Monoclinic C2H9N4O4Sb from first principles

This crystal was built from C2H9N4O4P (Cc) by replacing P by Sb.

Structure relaxed by HSE06+D3 in the program VASP. Relaxed separately: r2SCAN+D3(BJ) (our DFT code).

Computing times, on virtual CPUs of a shared AMD EPYC server
Method | k-points | One run
HSE06+D3 (VASP) | 3×3×1 | not given
r2SCAN+D3(BJ) (our DFT code) | 5×5×2 | 2.4 min on 1 CPU
r2SCAN+rVV10 (our DFT code) | 5×5×2 | 38 s on 2 CPUs
RS-DDH (our DFT code) | 3×3×1 | 89 s on 1 CPU
HSE06+BSE (VASP) | 5×5×2 | not given
One run is the wall time to compute the 40-atom cell from scratch, at fixed geometry with those k-points, plus any analysis of its bands, orbitals and charges, which differs between methods. One run of RS-DDH (our DFT code) leaves out the run for its permittivity. Semilocal runs correct the energies, forces and stresses of HSE06+D3 (VASP) for a coarse k-mesh, and a single run's time leaves them out. The time of a method with +BSE in its name includes its semilocal bands and screening, but not the run whose gap it borrows.

An atom moved by 2.1 Å as the cell relaxed, so its bonds may not be those that it was built with. Spin-orbit coupling is left out of the properties listed below, though the crystal holds Sb. The formation energy's elemental references include diamond-cubic C. HSE06+D3 (VASP): In tests on layered crystals, this functional mostly had a layer's own lattice within 1%, but put the layers 2 to 3% too far apart. The HSE06+D3 k-mesh is coarse, which can put its gap about 0.05 eV off.

Monoclinic, Cc (No. 9), with a = 6.579 Å, b = 7.011 Å, c = 16.802 Å, β = 96.6°
H 4a (0.241, 0.184, 0.5394), 4a (0.339, 0.440, 0.2565), 4a (0.387, 0.528, 0.3529), 4a (0.226, 0.107, 0.4022), 4a (0.424, 0.055, 0.3423), 4a (0.078, 0.126, 0.6810), 4a (0.084, 0.302, 0.1358), 4a (0.374, 0.657, 0.1363), 4a (0.230, 0.444, 0.4615)
C 4a (0.141, 0.020, 0.7949), 4a (0.399, 0.101, 0.7090)
N 4a (0.444, 0.483, 0.3016), 4a (0.276, 0.043, 0.3533), 4a (0.199, 0.094, 0.7261), 4a (0.433, 0.207, 0.6439)
O 4a (0.037, 0.488, 0.2479), 4a (0.375, 0.390, 0.1150), 4a (0.150, 0.226, 0.4929), 4a (0.254, 0.571, 0.4384)
Sb 4a (0.360, 0.240, 0.0207)

Band gap (eV): HSE06+D3 gives 4.83, r2SCAN+D3(BJ) gives 3.97
Formation energy (eV/atom): r2SCAN+D3(BJ) gives −0.660
Volume per atom (Å³): HSE06+D3 gives 9.62, r2SCAN+D3(BJ) gives 9.46

In HSE06+D3 the gap is direct. The hybrid RS-DDH in our DFT code disagrees on the band gap, giving 6.32 eV. Excitons were added by the Bethe-Salpeter equation (HSE06+BSE, in VASP), on PBEsol bands moved rigidly to the gap of HSE06+D3. In tests, such excitons' binding energies lay up to 35% above those of published calculations. The ions are held still. In a polar crystal their screening weakens the real binding, at times severalfold if it is well under 1 eV. The equation's k-mesh and limited bands can put its refractive index 5% off, or 10% near the absorption edge. HSE06's gap is often 1 to 3 eV too narrow in a wide-gap crystal, and about 1 eV in a thin film, which puts the excitons too low by as much, and an index up to 15% too high. In HSE06+BSE, the lowest direct exciton's binding energy is 1.63 eV, the lowest bright exciton's energy is 3.59 eV and the mean refractive index at 589 nm is 1.86. The binding energy counts from the smallest direct gap, and that exciton is dark or weak.

At 0 K, the machine-learned potential SevenNet-0+D3(BJ) finds no imaginary vibration at the zone centre.